Li2LaBiS4 (P2/m)

This crystal was built from Li2LaBiSe4 (P2/m) by replacing Se by S.

Our DFT code relaxed the cell in r2SCAN, with our DFT code's soft PAW datasets, plane waves to 500 eV, Gaussian smearing of 0.02 eV. That geometry also served for the hybrid HSE06 (our DFT code). A copy was also relaxed with PBEsol (our DFT code).

Computing times, on virtual CPUs of a shared AMD EPYC server
Method | k-points | One run
r2SCAN (our DFT code) | 4×7×4 | 33 s on 1 CPU
PBEsol (our DFT code) | 4×7×4 | 22 s on 1 CPU
rSCAN (GPAW) | 4×7×4 | not given
DD-r2SCANH (VASP) | 3×4×2 | not given
HSE06 (our DFT code) | 3×4×2 | 33 s on 1 CPU
One run is the wall time to compute the 8-atom cell from scratch, at fixed geometry with those k-points, plus any analysis of its bands, orbitals and charges, which differs between methods. One run of DD-r2SCANH (VASP) leaves out the run for its permittivity.

Spin-orbit coupling is left out of the properties listed below, though the crystal holds Bi. The formation energy's elemental references include the S8 molecule.

data_Li2LaBiS4
_symmetry_space_group_name_H-M 'P2/m'
_symmetry_Int_Tables_number 10
_cell_length_a 6.691
_cell_length_b 4.065
_cell_length_c 7.025
_cell_angle_alpha 90
_cell_angle_beta 110.45
_cell_angle_gamma 90
loop_
_atom_site_label
_atom_site_fract_x
_atom_site_fract_y
_atom_site_fract_z
Li1 0 0 0
Li2 0 0.5 0.5
S1 0.2407 0 0.7418
S2 0.2395 0.5 0.252
La1 0.5 0.5 0
Bi1 0.5 0 0.5

Property | Method and value
Band gap (eV) | r2SCAN gives 2.06, HSE06 gives 2.38, PBEsol gives 1.62
Formation energy (eV/atom) | r2SCAN gives −1.486, PBEsol gives −1.326
Volume per atom (Å³) | r2SCAN gives 22.38, PBEsol gives 21.49
Mean static permittivity | PBEsol gives 63.8
Bulk modulus (GPa) | PBEsol gives 46
Harmonic-mean electron mass (m_e) | PBEsol gives 0.388

In r2SCAN the gap is indirect; the valence edge is mainly S p.

At 0 K, r2SCAN finds it unstable, with imaginary vibration at the zone centre (down to 52i cm⁻¹), though PBEsol finds no imaginary vibration at the zone centre.